Cubic MnZr2Al from first principles

MnZr2Al was derived from HfZr2Ga (Fm-3m; itself made from Zr2TiAl by substitution) by replacing Ga by Al, then replacing Hf by Mn.

Method
VASP relaxed the cell in PBE, with PBE PAW potentials (Al, Mn_pv, Zr_sv), a 500 eV cutoff, Gaussian smearing of 0.1 eV. That geometry also served for rSCAN (VASP). A copy was also relaxed with the machine-learned potential PET-OMat-S.

Computing times, on virtual CPUs of a shared server
Method | k-points | One run
PBE (VASP) | 9×9×9 | 1.7 min on 1 CPU
rSCAN (VASP) | 9×9×9 | 4.1 min on 1 CPU
PET-OMat-S | n/a | under 1 s on 1 CPU
One run is the wall time to compute the 4-atom cell from scratch, at fixed geometry with those k-points, plus any analysis of its bands, orbitals and charges, which differs between methods.

The density of states is a broadened average over interpolated bands, and can be 20% or more from the value at the Fermi level itself. The formation energy's elemental references include antiferromagnetic fcc Mn. The Fermi velocity is from interpolated bands, which at times puts it 10 to 20% too low. The spins were started parallel, and another order may lie lower.

Properties
Formation energy (eV/atom): PBE gives −0.195, PET-OMat-S gives −0.204
Spin moment per atom (μB): PBE gives 0.03, rSCAN gives 0.98
Volume per atom (Å³): PBE gives 17.86, PET-OMat-S gives 17.86
Bulk modulus (GPa): PET-OMat-S gives 125
Density of states at E_F (states/eV per atom): PBE gives 0.47, rSCAN gives 0.79
Mean Fermi velocity (10⁵ m/s): PBE gives 2.6, rSCAN gives 2.2

It has no band gap in PBE, and the states at the Fermi level are mainly Mn d and Zr d.

Stability
At 0 K, PET-OMat-S finds no imaginary vibration in a supercell of 32 atoms.

Structure
Cubic, Fm-3m (No. 225), with a = 6.586 Å
Al 4a (0, 0, 0)
Zr 8c (1/4, 1/4, 1/4)
Mn 4b (0, 0, 1/2)